Relaxed structures from a DFT study of interstitial Ti in AlN (P63mc)

They can include metastable forms and reference structures, such as a clean host or a free molecule. Learned potentials proposed many of the starting structures, and made any amorphous part.

A periodic cell (Al78N78Ti, charge +4), relaxed in r2SCAN:
157
Lattice="10.8748 2.6908 4.9791 6.2141 5.3816 -9.9581 -1.5535 8.0724 9.9581" pbc="T T T"
Al 7.776 6.296 -7.436
N 4.723 6.263 -5.588
N 7.794 6.277 -5.535
N 10.887 6.279 -5.507
Al 4.699 4.479 -4.967
Al 6.252 7.17 -4.946
Al 9.333 7.161 -4.915
Al 12.429 7.178 -4.912
N 4.635 4.489 -3.067
N 7.759 4.472 -3.074
N 6.223 7.168 -3.056
N 15.54 7.185 -3.076
N 9.328 7.162 -2.99
N 7.758 9.874 -3.042
N 10.886 9.873 -2.991
N 13.992 9.877 -3.017
N 12.421 7.181 -2.944
Al 6.205 3.58 -2.475
Al 4.681 6.274 -2.472
Al 7.748 6.253 -2.477
Al 14.023 6.262 -2.49
Al 6.201 8.967 -2.482
Al 9.298 8.982 -2.494
Al 15.573 8.966 -2.497
Al 3.115 3.586 -2.442
Al 10.859 6.251 -2.445
Al 12.443 8.999 -2.446
N 1.552 0.932 -0.581
N 3.136 3.572 -0.552
N 6.211 3.582 -0.575
N 4.629 6.262 -0.577
N 7.729 6.259 -0.572
N 14.026 6.257 -0.587
N 6.176 8.957 -0.585
N 9.266 8.997 -0.575
N 4.656 11.665 -0.571
N 7.755 11.696 -0.577
N 10.867 11.692 -0.571
N 13.993 11.718 -0.589
N 10.851 6.235 -0.404
N 12.455 9.009 -0.406
Al 12.497 7.136 -0.155
Al 10.867 4.285 -0.089
Al 9.209 7.222 -0.081
Al 10.778 9.931 -0.08
Al 14.155 9.962 -0.089
Al 3.128 1.773 0.043
Al 4.691 4.475 0.043
Al 7.755 4.461 0.015
Al 3.112 7.174 0.02
Al 6.178 7.173 0.015
Al 4.634 9.869 0.008
Al 7.679 9.916 -0.044
Al 6.197 12.581 0.016
Al 9.307 12.582 0.022
Al 1.722 4.39 0.253
Al 10.829 6.129 1.648
Al 12.535 9.08 1.654
N 10.865 4.358 1.819
N 14.09 9.93 1.818
N 0.016 1.827 1.903
N 3.123 1.796 1.942
N 4.672 4.476 1.943
N 7.779 4.489 1.92
N 3.099 7.161 1.911
N 6.219 7.173 1.917
N 9.345 7.222 1.892
N 12.358 7.214 1.887
N 10.845 9.816 1.892
N 4.629 9.869 1.903
N 7.657 9.931 1.862
N 9.323 12.55 1.928
N 12.417 12.539 1.924
N 6.198 12.59 1.915
N 15.534 12.573 1.926
N 1.59 4.467 2.055
Al 9.15 9.066 2.301
Al 6.225 3.578 2.535
Al 9.304 3.559 2.513
Al 4.66 6.268 2.522
Al 7.755 6.264 2.517
Al 3.103 8.961 2.509
Al 6.155 8.969 2.489
Al 4.661 11.663 2.495
Al 7.739 11.711 2.5
Al 10.871 11.67 2.522
Al 13.992 11.685 2.503
Al 12.416 14.345 2.527
Al 9.334 14.351 2.536
Al 3.163 3.559 2.606
Al 1.572 6.283 2.57
Ti 11.07 7.957 3.451
N 9.426 8.907 4.287
N -0.002 3.586 4.445
N 9.334 3.619 4.41
N 1.565 6.273 4.441
N 4.659 6.268 4.422
N 7.762 6.269 4.415
N 3.123 8.959 4.404
N 6.235 8.959 4.382
N 4.676 11.649 4.394
N 7.79 11.646 4.401
N 13.956 11.635 4.393
N 10.872 11.668 4.418
N 12.421 14.362 4.435
N 3.129 3.575 4.489
N 6.222 3.583 4.451
N 10.923 6.384 4.467
N 12.362 8.876 4.464
Al 1.559 4.483 5.023
Al 4.676 4.488 5.043
Al 7.767 4.472 5.022
Al 10.888 4.485 4.995
Al 3.114 7.176 5.015
Al 6.193 7.176 4.996
Al 1.583 9.846 5.002
Al 4.671 9.862 4.991
Al 7.758 9.864 4.966
Al 6.217 12.548 4.988
Al 9.316 12.569 5.019
Al 12.438 12.571 4.998
Al 13.989 15.256 4.99
Al 9.223 7.13 5.108
Al 10.867 9.972 5.107
N 7.793 9.836 6.849
N 0.002 7.178 6.906
N 3.104 7.19 6.905
N 6.214 7.182 6.887
N 9.331 7.185 6.936
N 1.539 9.892 6.897
N 4.662 9.868 6.887
N 10.879 9.855 6.935
N 9.323 12.544 6.938
N 12.429 12.551 6.889
Al 1.552 6.294 7.485
Al 4.655 6.315 7.485
Al 7.752 6.306 7.496
Al 10.877 6.272 7.549
Al 0.013 8.957 7.486
Al 3.108 8.982 7.49
Al 6.21 8.973 7.479
Al 9.318 8.977 7.534
Al 7.741 11.629 7.453
Al 10.9 11.66 7.494
N 7.725 11.61 9.343
N 3.11 8.977 9.388
N 6.206 8.967 9.377
N 9.325 8.989 9.408
N 10.921 11.631 9.367
Al 6.211 7.195 9.982
Al 9.336 7.206 9.999
Al 7.744 9.838 9.995
Al 10.895 9.849 10
Al 4.661 9.865 9.985
N 7.75 9.849 11.89
N 4.662 9.865 11.89
Al 9.322 8.977 12.471

A periodic cell (Al32N32Ti, charge +4), relaxed in r2SCAN:
65
Lattice="7.7677 2.6908 -4.9791 -1.5535 8.0724 -4.9791 7.7677 2.6908 4.9791" pbc="T T T"
N 7.682 9.914 -8.056
N 4.737 9.918 -8.048
Al 3.108 8.959 -7.45
Al 6.205 8.831 -7.279
N 4.709 6.258 -5.554
N 7.764 6.421 -5.627
N 9.296 8.985 -5.564
N 10.749 11.593 -5.63
Al 7.774 4.666 -5.455
N 3.113 8.969 -5.548
Al 12.277 12.464 -5.483
N 6.195 8.985 -5.441
Al 3.161 7.153 -4.988
Al 9.332 7.198 -4.978
Al 10.861 9.848 -4.978
Al 4.662 4.483 -4.937
Al 6.204 7.169 -4.919
Al 4.628 9.868 -4.893
Al 7.78 9.862 -4.905
Ti 7.751 2.692 -3.964
N 7.759 4.393 -3.077
N 1.558 4.514 -3.106
N 10.861 4.495 -3.082
N 9.323 7.133 -3.091
N 3.084 7.156 -3.106
N 10.914 9.886 -3.09
N 13.968 9.872 -3.08
N 4.639 4.498 -3.048
N 6.216 7.144 -3.04
N 12.413 7.185 -3.05
N 7.805 9.846 -2.971
N 4.637 9.847 -2.947
Al 3.029 8.914 -2.552
Al 9.418 8.914 -2.554
Al 3.086 3.609 -2.469
Al 0.011 3.679 -2.548
Al 1.562 6.273 -2.489
Al 4.632 6.287 -2.468
Al 7.777 6.282 -2.473
Al 10.885 6.277 -2.47
Al 6.23 8.929 -2.537
Al 12.436 8.962 -2.469
Al 6.076 3.67 -2.298
Al 9.433 3.664 -2.305
N 9.456 8.892 -0.663
N 1.509 0.863 -0.571
N 3.09 3.587 -0.582
N 10.917 6.247 -0.576
N 14.042 6.246 -0.561
N 4.653 6.295 -0.581
N 7.771 6.274 -0.571
N 6.224 9.027 -0.57
N 6.195 3.599 -0.46
N 9.299 3.598 -0.467
Al 7.939 9.77 -0.449
Al 3.104 1.808 0.013
Al 4.609 4.515 0.047
Al 9.368 7.14 -0.01
Al 6.202 7.172 0.014
Al 7.751 4.513 0.084
Al 10.876 4.497 0.059
N 10.904 4.499 1.939
N 7.773 4.515 2.025
Al 6.181 3.611 2.446
Al 9.363 3.597 2.444

A periodic cell (Al32N32Ti, atomic moments summing to 1.6 μB), relaxed in r2SCAN:
65
Lattice="7.7677 2.6908 -4.9791 -1.5535 8.0724 -4.9791 7.7677 2.6908 4.9791" pbc="T T T"
N 4.91 10.028 -8.338
N 7.81 9.898 -8.054
Al 6.221 9.022 -7.484
N 4.665 6.303 -5.551
N 7.751 6.315 -5.587
N 6.188 9.008 -5.572
N 9.271 8.983 -5.552
N 10.902 11.704 -5.504
Al 12.529 12.64 -5.216
Al 10.875 9.856 -5.092
Al 4.675 4.509 -4.976
Al 7.751 4.533 -4.978
Al 0.003 7.203 -4.96
Al 6.206 7.211 -4.991
Al 9.296 7.194 -5.005
Al 4.59 9.857 -4.986
Al 7.742 9.902 -4.976
Al 3.175 7.101 -4.769
N 3.011 8.943 -4.77
N 10.857 9.842 -3.198
N 1.538 4.495 -3.066
N 4.669 4.476 -3.084
N 7.75 4.53 -3.08
N 9.297 7.148 -3.114
N 6.219 7.199 -3.097
N 12.389 7.223 -3.082
N 7.815 9.932 -3.063
N 13.962 9.925 -3.081
Al 11.117 11.83 -3.116
N 4.731 9.94 -3.005
N 10.78 4.576 -2.894
N 3.131 7.074 -2.897
Al 3.1 8.982 -2.733
Al 9.338 8.88 -2.6
Al -0.034 3.641 -2.497
Al 3.115 3.575 -2.487
Al 6.218 3.59 -2.511
Al 9.267 3.61 -2.461
Al 7.756 6.296 -2.492
Al 6.255 8.993 -2.516
Al 12.397 9.038 -2.483
Al 4.714 6.249 -2.446
Al 1.536 6.264 -2.446
Al 10.858 6.352 -2.435
Ti 9.689 11.024 -1.598
N 13.988 6.376 -0.66
N 6.292 8.969 -0.652
N 1.554 0.969 -0.605
N 3.092 3.63 -0.576
N 6.184 3.585 -0.608
N 9.263 3.601 -0.584
N 4.706 6.283 -0.577
N 7.772 6.315 -0.601
N 10.871 6.351 -0.57
N 9.365 8.999 -0.606
Al 10.832 4.529 -0.115
Al 4.651 4.507 0.005
Al 7.719 4.519 -0.042
Al 6.223 7.213 0.001
Al 9.316 7.207 0.02
Al 3.047 1.934 0.212
N 10.799 4.531 1.776
N 7.683 4.573 1.841
Al 9.193 3.711 2.374
Al 6.178 3.66 2.456

A periodic cell (Al32N32Ti, charge +1, atomic moments summing to 2.3 μB), relaxed in r2SCAN:
65
Lattice="7.7677 2.6908 -4.9791 -1.5535 8.0724 -4.9791 7.7677 2.6908 4.9791" pbc="T T T"
N 4.659 9.876 -7.894
N 7.86 9.891 -7.937
Al 6.268 8.956 -7.553
Al 3.106 8.948 -7.431
N 9.418 8.944 -5.571
N 10.908 11.692 -5.562
N 4.663 6.242 -5.539
N 7.853 6.241 -5.55
N 3.093 8.952 -5.545
N 6.273 8.969 -5.402
Al 6.26 7.07 -5.072
Al 4.615 9.905 -5.071
Al 7.924 9.927 -5.103
Al 7.808 4.461 -4.958
Al 3.137 7.17 -4.961
Al 9.369 7.169 -4.951
Al 0.046 7.172 -4.894
Al 10.917 9.853 -4.928
Al 12.466 12.626 -4.798
Al 6.348 9.017 -3.316
N 6.244 7.107 -3.159
N 4.636 9.887 -3.16
N 7.91 9.913 -3.19
N 4.682 4.384 -3.108
N 1.601 4.479 -3.068
N 7.776 4.485 -3.061
N 10.819 4.542 -3.117
N 9.334 7.194 -3.057
N 12.454 7.161 -3.05
N 10.925 9.856 -3.051
N 3.19 7.195 -3.044
N 14.035 9.794 -2.915
Al 4.703 6.105 -2.578
Al 2.987 9.059 -2.576
Al 3.128 3.553 -2.473
Al 9.325 3.623 -2.473
Al 1.636 6.262 -2.466
Al 7.792 6.286 -2.458
Al 10.879 6.305 -2.477
Al 9.354 8.973 -2.462
Al 0.084 3.541 -2.446
Al 6.249 3.599 -2.438
Al 12.446 8.934 -2.443
Ti 4.946 8.216 -1.647
N 1.577 0.865 -0.58
N 3.151 3.593 -0.583
N 6.248 3.623 -0.567
N 9.368 3.634 -0.601
N 4.74 6.263 -0.583
N 7.813 6.272 -0.555
N 10.896 6.275 -0.59
N 14.019 6.272 -0.565
N 9.352 8.974 -0.558
N 6.254 8.96 -0.082
Al 3.097 1.803 -0.023
Al 4.694 4.486 0.035
Al 7.813 4.485 0.027
Al 10.907 4.504 0.028
Al 12.449 7.133 -0.02
Al 9.357 7.176 0.014
Al 6.326 7.127 0.181
N 7.808 4.456 1.917
N 10.896 4.469 1.924
Al 6.255 3.569 2.512
Al 9.351 3.56 2.503

A periodic cell (Al32N32Ti, charge +2, atomic moments summing to 1.6 μB), relaxed in r2SCAN:
65
Lattice="7.7677 2.6908 -4.9791 -1.5535 8.0724 -4.9791 7.7677 2.6908 4.9791" pbc="T T T"
Al 6.215 8.844 -8.357
N 4.652 9.908 -8.121
N 7.77 9.908 -8.119
Al 3.118 8.973 -7.468
Ti 6.21 10.512 -6.614
N 4.676 6.321 -5.581
N 7.752 6.296 -5.55
N 3.105 8.973 -5.57
N 9.331 8.966 -5.555
N 10.84 11.649 -5.561
N 6.217 9.016 -5.277
Al 12.335 12.622 -5.071
Al 7.759 4.506 -4.982
Al 3.118 7.186 -4.977
Al 9.324 7.174 -4.985
Al 10.88 9.857 -4.974
Al 6.214 7.198 -4.932
Al 4.575 9.816 -4.809
Al 7.862 9.811 -4.808
N 13.987 9.753 -3.203
N 7.764 4.435 -3.055
N 1.512 4.502 -3.08
N 4.55 4.549 -3.145
N 10.967 4.556 -3.132
N 3.071 7.207 -3.082
N 9.33 7.173 -3.089
N 12.44 7.193 -3.088
N 10.894 9.879 -3.083
N 6.212 7.157 -3.005
N 4.66 9.879 -2.941
N 7.806 9.873 -2.94
Al 6.04 3.701 -2.621
Al 9.483 3.696 -2.622
Al -0.009 3.592 -2.472
Al 3.055 3.605 -2.507
Al 1.534 6.283 -2.476
Al 4.606 6.306 -2.509
Al 7.794 6.265 -2.5
Al 10.896 6.318 -2.497
Al 3.101 8.968 -2.456
Al 6.231 8.959 -2.459
Al 9.377 8.952 -2.464
Al 12.438 8.984 -2.497
N 1.561 0.946 -0.572
N 9.32 3.545 -0.616
N 3.105 3.604 -0.619
N 6.216 3.557 -0.612
N 4.626 6.241 -0.632
N 7.812 6.247 -0.623
N 10.863 6.271 -0.606
N 13.964 6.332 -0.579
N 9.361 8.957 -0.586
N 6.216 8.949 -0.426
Al 6.214 7.018 -0.134
Al 12.385 7.222 -0.052
Al 7.865 9.924 -0.092
Al 3.133 1.836 -0.045
Al 4.643 4.473 -0.004
Al 10.861 4.488 0.007
Al 9.325 7.175 0.005
Al 7.782 4.519 0.052
N 7.781 4.482 1.919
N 10.879 4.498 1.899
Al 6.213 3.628 2.51
Al 9.339 3.619 2.518

A periodic cell (Al32N32Ti, charge +4), relaxed in HSE06:
65
Lattice="7.7677 2.6908 -4.9791 -1.5535 8.0724 -4.9791 7.7677 2.6908 4.9791" pbc="T T T"
Al 6.212 8.826 -8.384
N 4.741 9.937 -8.028
N 7.677 9.937 -8.02
Al 3.124 8.982 -7.45
Ti 6.22 10.51 -6.488
N 4.67 6.341 -5.576
N 3.107 8.981 -5.557
N 7.759 6.329 -5.544
N 9.345 8.977 -5.535
N 10.846 11.663 -5.525
N 6.22 9.078 -5.398
Al 0.084 7.25 -5.055
Al 12.342 12.641 -5.055
Al 7.758 4.539 -4.994
Al 3.106 7.193 -4.958
Al 9.347 7.182 -4.972
Al 10.904 9.86 -4.956
Al 6.212 7.179 -4.935
Al 4.511 9.823 -4.747
Al 7.937 9.819 -4.745
N 13.99 9.755 -3.192
N 1.509 4.525 -3.07
N 7.764 4.476 -3.064
N 4.549 4.564 -3.143
N 10.978 4.565 -3.12
N 3.052 7.224 -3.064
N 9.341 7.195 -3.08
N 12.462 7.189 -3.1
N 10.903 9.896 -3.068
N 6.208 7.199 -3.025
N 4.673 9.881 -2.918
N 7.795 9.88 -2.917
Al 6.069 3.75 -2.71
Al 9.456 3.747 -2.717
Al -0.001 3.613 -2.462
Al 3.055 3.62 -2.508
Al 4.6 6.327 -2.513
Al 7.799 6.307 -2.503
Al 10.903 6.332 -2.496
Al 12.441 8.986 -2.496
Al 1.531 6.295 -2.449
Al 3.095 8.972 -2.424
Al 6.232 8.967 -2.403
Al 9.39 8.963 -2.435
N 6.306 3.501 -0.663
N 9.246 3.495 -0.664
N 3.125 3.608 -0.621
N 4.643 6.24 -0.638
N 7.812 6.257 -0.624
N 10.852 6.278 -0.604
N 9.343 8.978 -0.555
N 1.563 0.96 -0.532
N 13.96 6.346 -0.545
N 6.213 8.957 -0.399
Al 6.217 7.011 -0.122
Al 12.366 7.24 -0.052
Al 3.142 1.851 -0.039
Al 4.643 4.485 -0.012
Al 10.871 4.51 0.008
Al 9.322 7.194 0.018
Al 7.79 4.569 0.093
N 7.79 4.49 1.942
N 10.879 4.5 1.897
Al 6.22 3.639 2.538
Al 9.347 3.631 2.549

A periodic cell (Al32N32Ti, charge +3, net moment 1 μB), relaxed in HSE06:
65
Lattice="7.7677 2.6908 -4.9791 -1.5535 8.0724 -4.9791 7.7677 2.6908 4.9791" pbc="T T T"
Al 6.216 8.843 -8.402
N 4.702 9.934 -8.069
N 7.722 9.933 -8.066
Al 3.12 8.99 -7.453
Ti 6.214 10.414 -6.558
N 4.676 6.341 -5.574
N 3.107 8.988 -5.555
N 7.756 6.319 -5.544
N 9.338 8.981 -5.537
N 10.844 11.665 -5.534
N 6.22 9.056 -5.318
Al 0.096 7.255 -5.06
Al 12.336 12.645 -5.059
Al 7.76 4.528 -4.975
Al 3.114 7.199 -4.962
Al 9.337 7.186 -4.974
Al 10.897 9.866 -4.959
Al 6.216 7.19 -4.925
Al 4.527 9.85 -4.758
Al 7.918 9.844 -4.758
N 13.991 9.766 -3.198
N 1.511 4.524 -3.07
N 4.553 4.565 -3.138
N 10.971 4.569 -3.119
N 3.063 7.226 -3.067
N 9.336 7.193 -3.08
N 12.454 7.2 -3.092
N 10.9 9.898 -3.069
N 7.766 4.455 -3.048
N 6.212 7.185 -3.009
N 4.667 9.889 -2.917
N 7.803 9.885 -2.917
Al 6.054 3.739 -2.634
Al 9.472 3.732 -2.634
Al -0.004 3.607 -2.469
Al 3.056 3.621 -2.503
Al 1.533 6.3 -2.457
Al 4.603 6.324 -2.507
Al 7.8 6.29 -2.496
Al 10.903 6.335 -2.493
Al 12.443 8.994 -2.494
Al 3.097 8.979 -2.43
Al 6.233 8.97 -2.422
Al 9.387 8.965 -2.441
N 1.561 0.962 -0.55
N 6.256 3.535 -0.64
N 9.29 3.525 -0.643
N 3.115 3.614 -0.615
N 4.635 6.245 -0.632
N 7.817 6.25 -0.619
N 10.86 6.282 -0.601
N 13.964 6.35 -0.559
N 9.354 8.975 -0.562
N 6.217 8.959 -0.413
Al 6.221 7.009 -0.13
Al 3.132 1.852 -0.035
Al 4.65 4.481 -0.008
Al 10.858 4.504 0.008
Al 9.324 7.188 0.016
Al 12.378 7.239 -0.045
Al 7.787 4.525 0.056
N 7.787 4.492 1.925
N 10.878 4.507 1.901
Al 6.22 3.647 2.53
Al 9.341 3.638 2.538

A periodic cell (Al32N32Ti, charge +2, net moment 2 μB), relaxed in HSE06:
65
Lattice="7.7677 2.6908 -4.9791 -1.5535 8.0724 -4.9791 7.7677 2.6908 4.9791" pbc="T T T"
N 4.663 9.91 -8.085
N 7.763 9.897 -8.083
Al 3.123 8.966 -7.462
Al 6.2 8.936 -7.417
N 7.763 6.392 -5.694
N 4.703 6.26 -5.569
N 3.102 8.956 -5.568
N 9.309 8.953 -5.577
N 10.782 11.59 -5.621
N 6.2 8.973 -5.549
Al 12.265 12.448 -5.111
Al 4.683 4.478 -4.965
Al 3.16 7.157 -4.996
Al 6.224 7.172 -4.961
Al 9.312 7.162 -4.988
Al 4.643 9.836 -4.95
Al 7.768 9.827 -4.958
Al 10.854 9.827 -4.987
Ti 7.771 2.936 -4.13
N 1.589 4.524 -3.122
N 4.652 4.487 -3.064
N 10.874 4.48 -3.08
N 9.306 7.133 -3.091
N 3.108 7.159 -3.109
N 6.23 7.158 -3.06
N 12.389 7.187 -3.073
N 4.653 9.817 -3.06
N 7.785 9.813 -3.067
N 10.886 9.874 -3.095
N 13.937 9.899 -3.112
N 7.763 4.435 -2.796
Al 3.101 3.597 -2.484
Al 1.569 6.292 -2.494
Al 4.657 6.279 -2.496
Al 10.863 6.267 -2.488
Al 3.08 8.928 -2.536
Al 6.223 8.949 -2.491
Al 9.365 8.922 -2.543
Al 12.425 8.969 -2.484
Al 7.768 6.252 -2.445
Al 6.122 3.641 -2.319
Al 9.404 3.638 -2.32
Al 0 1.922 -0.891
N 9.432 8.905 -0.656
N 1.556 0.856 -0.648
N 3.088 3.575 -0.593
N 10.912 6.246 -0.591
N 13.987 6.237 -0.646
N 4.653 6.281 -0.599
N 6.218 9.024 -0.562
N 9.321 3.576 -0.451
N 7.771 6.297 -0.515
N 6.176 3.581 -0.449
Al 7.945 9.752 -0.132
Al 3.094 1.79 0.001
Al 4.606 4.502 0.026
Al 7.751 4.495 0.028
Al 10.88 4.485 0.034
Al 9.378 7.147 -0.02
Al 6.189 7.191 -0.012
N 10.909 4.494 1.909
N 7.766 4.506 2.064
Al 6.118 3.53 2.398
Al 9.414 3.523 2.398
Al 7.768 6.438 2.353

A periodic cell (Al32N32Ti, charge +1, net moment 3 μB), relaxed in HSE06:
65
Lattice="7.7677 2.6908 -4.9791 -1.5535 8.0724 -4.9791 7.7677 2.6908 4.9791" pbc="T T T"
N 7.894 9.922 -8.087
N 4.666 9.827 -7.992
Al 6.423 9.065 -7.555
Ti 4.666 8.056 -6.541
N 4.675 6.176 -5.564
N 3.037 8.997 -5.564
N 6.299 8.988 -5.564
N 7.786 6.255 -5.517
N 9.342 8.966 -5.513
N 10.87 11.65 -5.502
Al 0.038 7.188 -4.996
Al 4.661 4.438 -4.925
Al 7.764 4.465 -4.935
Al 3.074 7.13 -4.878
Al 6.27 7.13 -4.876
Al 9.325 7.169 -4.935
Al 4.672 9.897 -4.878
Al 7.796 9.87 -4.925
Al 10.889 9.853 -4.931
Al 12.436 12.532 -4.93
N 12.432 7.018 -3.109
N 1.529 4.503 -3.038
N 4.659 4.457 -3.023
N 7.77 4.466 -3.038
N 10.884 4.466 -3.036
N 3.144 7.158 -3.012
N 6.232 7.152 -3.008
N 9.327 7.163 -3.038
N 4.683 9.823 -3.011
N 7.779 9.862 -3.023
N 10.901 9.862 -3.013
N 13.968 9.861 -3.012
Al 12.438 8.721 -2.576
Al 10.674 11.762 -2.573
Al 3.069 3.611 -2.456
Al 9.336 3.602 -2.454
Al 10.858 6.238 -2.454
Al -0.001 3.575 -2.431
Al 6.224 3.566 -2.442
Al 1.596 6.276 -2.428
Al 4.684 6.251 -2.426
Al 7.786 6.255 -2.433
Al 6.239 8.943 -2.426
Al 3.113 8.953 -2.434
Al 9.335 8.952 -2.442
N 1.543 0.901 -0.571
N 3.087 3.575 -0.57
N 6.229 3.572 -0.557
N 9.312 3.575 -0.565
N 10.87 6.273 -0.565
N 9.33 8.944 -0.557
N 13.984 6.243 -0.534
N 4.672 6.25 -0.518
N 7.773 6.262 -0.538
N 6.233 8.953 -0.518
Al 3.081 1.796 0.043
Al 4.658 4.426 -0.017
Al 7.766 4.473 0.041
Al 10.841 4.491 -0.017
Al 6.227 7.155 0.048
Al 9.319 7.163 0.041
N 7.728 4.477 1.941
N 10.752 4.542 1.867
Al 9.271 3.589 2.523
Al 6.227 3.532 2.551

A periodic cell (Al32N32Ti, net moment 2 μB), relaxed in HSE06:
65
Lattice="7.7677 2.6908 -4.9791 -1.5535 8.0724 -4.9791 7.7677 2.6908 4.9791" pbc="T T T"
N 4.508 9.787 -8.178
Al 6.206 9.059 -7.372
N 7.771 6.434 -5.652
N 10.743 11.58 -5.652
N 4.709 6.261 -5.553
N 9.313 8.974 -5.566
N 3.095 8.956 -5.54
N 6.191 8.986 -5.492
Al 7.764 4.726 -5.112
Al 12.218 12.44 -5.113
Al 3.167 7.151 -4.978
Al 9.338 7.199 -4.98
Al 10.863 9.84 -4.98
Al 4.687 4.47 -4.927
Al 6.211 7.208 -4.949
Al 4.637 9.879 -4.933
Al 7.759 9.872 -4.948
Ti 7.767 2.691 -4.046
N 7.761 4.658 -3.198
N 0.152 7.089 -3.201
N 1.607 4.463 -3.094
N 10.82 4.469 -3.058
N 3.153 7.14 -3.094
N 6.215 7.207 -3.052
N 9.335 7.176 -3.092
N 12.414 7.184 -3.052
N 10.882 9.855 -3.092
N 13.969 9.923 -3.058
N 4.702 4.461 -3.029
N 4.625 9.869 -3.031
N 7.772 9.864 -3.04
Al 3.142 3.569 -2.47
Al 1.606 6.249 -2.498
Al 4.695 6.259 -2.47
Al 7.772 6.327 -2.479
Al 10.871 6.259 -2.478
Al 3.043 8.93 -2.546
Al 9.36 8.947 -2.544
Al 6.2 8.984 -2.477
Al 12.444 8.983 -2.478
Al 10.836 11.633 -2.479
Al 6.286 3.547 -2.388
Al 9.24 3.55 -2.393
N 9.461 8.889 -0.675
N 1.527 0.883 -0.571
N 3.104 3.579 -0.569
N 10.915 6.246 -0.574
N 4.667 6.286 -0.569
N 7.773 6.295 -0.561
N 14.005 6.266 -0.566
N 6.213 9 -0.571
N 6.19 3.602 -0.509
N 9.295 3.6 -0.513
Al 7.979 9.745 -0.133
Al 3.08 1.784 0.036
Al 4.641 4.497 0.032
Al 7.745 4.499 0.046
Al 10.846 4.472 0.03
Al 9.372 7.136 0.001
Al 6.209 7.205 0.036
N 7.748 4.515 1.948
N 10.848 4.469 1.927
Al 7.77 6.355 2.433
Al 6.194 3.6 2.506
Al 9.302 3.594 2.502

A periodic cell (Al32N32Ti, charge -1, net moment 1 μB), relaxed in HSE06:
65
Lattice="7.7677 2.6908 -4.9791 -1.5535 8.0724 -4.9791 7.7677 2.6908 4.9791" pbc="T T T"
Ti 6.22 10.762 -9.039
N 4.478 9.742 -8.175
Al 6.203 9.094 -7.382
N 7.77 6.431 -5.654
N 10.741 11.58 -5.655
N 4.701 6.262 -5.552
N 9.319 8.97 -5.559
N 3.09 8.953 -5.532
N 6.189 8.978 -5.492
Al 7.785 4.723 -5.087
Al 12.225 12.424 -5.085
Al 3.156 7.15 -4.971
Al 6.211 7.204 -4.952
Al 9.337 7.195 -4.974
Al 10.865 9.841 -4.974
Al 4.638 9.884 -4.95
Al 7.755 9.873 -4.961
Al 4.694 4.465 -4.926
N 7.789 4.702 -3.195
N 0.187 7.075 -3.196
N 1.618 4.454 -3.087
N 10.822 4.47 -3.053
N 3.168 7.136 -3.087
N 6.215 7.213 -3.057
N 9.338 7.191 -3.087
N 12.412 7.186 -3.052
N 10.87 9.844 -3.087
N 13.968 9.922 -3.053
N 4.714 4.455 -3.032
N 4.621 9.872 -3.044
N 7.764 9.869 -3.05
Al 3.158 3.563 -2.468
Al 1.617 6.243 -2.492
Al 4.709 6.248 -2.468
Al 7.774 6.338 -2.473
Al 10.865 6.26 -2.477
Al 3.043 8.931 -2.546
Al 6.192 8.986 -2.479
Al 9.346 8.955 -2.538
Al 12.441 8.989 -2.477
Al 10.825 11.625 -2.472
Al 6.334 3.518 -2.432
Al 9.213 3.538 -2.396
N 9.443 8.899 -0.671
N 1.54 0.906 -0.587
N 3.108 3.583 -0.567
N 4.666 6.28 -0.567
N 7.772 6.303 -0.553
N 10.909 6.252 -0.573
N 13.998 6.267 -0.574
N 6.197 8.981 -0.586
N 6.186 3.604 -0.525
N 9.301 3.605 -0.508
Al 7.958 9.761 -0.107
Al 3.075 1.786 0.042
Al 4.647 4.493 0.029
Al 7.74 4.497 0.03
Al 10.848 4.474 0.03
Al 9.367 7.146 0.008
Al 6.204 7.21 0.042
N 7.742 4.517 1.935
N 10.842 4.467 1.924
Al 7.769 6.354 2.433
Al 6.192 3.6 2.509
Al 9.296 3.599 2.5

A periodic cell (Al32N32Ti, charge -2), relaxed in HSE06:
65
Lattice="7.7677 2.6908 -4.9791 -1.5535 8.0724 -4.9791 7.7677 2.6908 4.9791" pbc="T T T"
Ti 6.216 10.762 -9.044
N 4.433 9.76 -8.165
Al 6.21 9.121 -7.412
N 7.775 6.42 -5.654
N 10.756 11.583 -5.654
N 4.696 6.268 -5.551
N 9.332 8.964 -5.551
N 3.087 8.951 -5.524
N 6.195 8.971 -5.5
Al 7.76 4.707 -5.065
Al 12.233 12.454 -5.065
Al 3.154 7.153 -4.963
Al 6.215 7.2 -4.954
Al 9.338 7.186 -4.972
Al 10.874 9.847 -4.972
Al 4.645 9.879 -4.961
Al 7.757 9.873 -4.978
Al 4.692 4.467 -4.925
N 7.747 4.736 -3.186
N 0.233 7.04 -3.193
N 1.63 4.436 -3.081
N 10.826 4.475 -3.053
N 3.188 7.134 -3.081
N 6.215 7.228 -3.059
N 9.338 7.196 -3.086
N 12.399 7.193 -3.055
N 10.866 9.843 -3.086
N 4.622 9.878 -3.053
N 7.763 9.87 -3.063
N 13.966 9.915 -3.053
N 4.702 4.461 -3.028
Al 3.164 3.548 -2.465
Al 1.638 6.23 -2.485
Al 4.724 6.249 -2.465
Al 10.859 6.257 -2.474
Al 7.769 6.351 -2.465
Al 3.045 8.931 -2.545
Al 6.191 8.993 -2.476
Al 9.342 8.958 -2.539
Al 12.439 8.994 -2.474
Al 10.814 11.624 -2.465
Al 6.338 3.516 -2.426
Al 9.187 3.518 -2.433
N 9.452 8.894 -0.674
N 1.55 0.896 -0.596
N 3.112 3.578 -0.563
N 4.672 6.28 -0.564
N 10.902 6.255 -0.571
N 13.974 6.283 -0.594
N 6.213 8.974 -0.596
N 6.183 3.605 -0.513
N 9.311 3.605 -0.521
N 7.773 6.305 -0.545
Al 7.965 9.753 -0.084
Al 3.066 1.775 0.046
Al 4.645 4.494 0.031
Al 7.749 4.492 0.019
Al 10.854 4.472 0.025
Al 9.365 7.146 0.016
Al 6.21 7.221 0.045
N 7.738 4.513 1.926
N 10.83 4.459 1.921
Al 7.77 6.352 2.434
Al 6.182 3.606 2.503
Al 9.289 3.597 2.503
